Tetragonal DyFe4Ni5Au2 from first principles

The starting structure is that of HoNi9In2 (P4/mbm), with Ho replaced by Dy, the Ni on one of its sites replaced by Fe, and In replaced by Au.

VASP relaxed the atoms and the lattice in PBE, with PBE PAW potentials (Fe_pv, Ni_pv, Dy_3, Au), a 520 eV cutoff, Gaussian smearing of 0.1 eV and 3×3×6 k-points along the computed cell's own vectors. The spins are collinear and spin–orbit coupling is left out, so no moment has an orbital part. An atom's moment is the part within a sphere round it, so the atoms' moments needn't add up to the cell's. In a test, such moments on V to Ni lay typically 0.2 to 0.4 μB from measured ordered moments.

Computing times, on virtual CPUs of a shared server
Method | k-points | Work | Runs | Total CPU time
PBE (VASP) | 3×3×6 | 1 cell of 24 atoms, relaxed | 2 | 78 min
A total includes any relaxation, mostly from another method's geometry, and further runs for band edges, spin states, other properties or references, whose cells and meshes can differ.

The 4f electrons of Dy are frozen in the core, as in Dy³⁺, so no computed moment includes theirs. By Hund's rules the free ion has 10 μB, from spin and orbit together, and a crystal's field can lower that. The PBE formation energy is against the pure elements, each relaxed by the same method, and has no fitted corrections. In a test on known compounds, such values lay typically 0.05 eV per atom from measured enthalpies, and over 0.18 in one case of ten. It doesn't show whether the crystal is stable against other compounds.

The crystal is tetragonal (P4/mbm). Its 24-atom cell in POSCAR format:
DyFe4Ni5Au2
1.0
8.1451 0 0
0 8.1451 0
0 0 4.9388
Fe Ni Dy Au
8 10 2 4
Direct
0.5646 0.7102 0.5
0.4354 0.2898 0.5
0.9354 0.2102 0.5
0.0646 0.7898 0.5
0.7102 0.4354 0.5
0.2898 0.5646 0.5
0.2102 0.0646 0.5
0.7898 0.9354 0.5
0 0.5 0.5
0.5 0 0.5
0.3225 0.8225 0.7554
0.6775 0.1775 0.7554
0.1775 0.3225 0.7554
0.8225 0.6775 0.7554
0.6775 0.1775 0.2446
0.3225 0.8225 0.2446
0.8225 0.6775 0.2446
0.1775 0.3225 0.2446
0.5 0.5 0
0 0 0
0.1227 0.6227 0
0.8773 0.3773 0
0.3773 0.1227 0
0.6227 0.8773 0

Spin moments in μB, without the 4f electrons of Dy, in the same order of atoms:
PBE: 2.62 2.62 2.62 2.62 2.62 2.62 2.62 2.62 0.61 0.61 0.56 0.56 0.56 0.56 0.56 0.56 0.56 0.56 −0.31 −0.31 0.02 0.02 0.02 0.02

Property | Method and value
Net spin moment of the 24-atom cell, without the 4f electrons of Dy | PBE gives 25.40 μB
Formation energy | PBE gives −0.130 eV/atom
Volume | PBE gives 13.65 Å³ per atom

In PBE the state given has parallel spins, and no gap or one of under 0.1 eV. Its spins started with sizes of 3 μB on Fe and 1.5 μB on Ni. The crystal was relaxed from a start with parallel spins. No other order was tried, so the true one is left open. The relaxation kept the symmetry of the atoms and their starting spins. Any distortions of under 0.02 Å were then averaged out.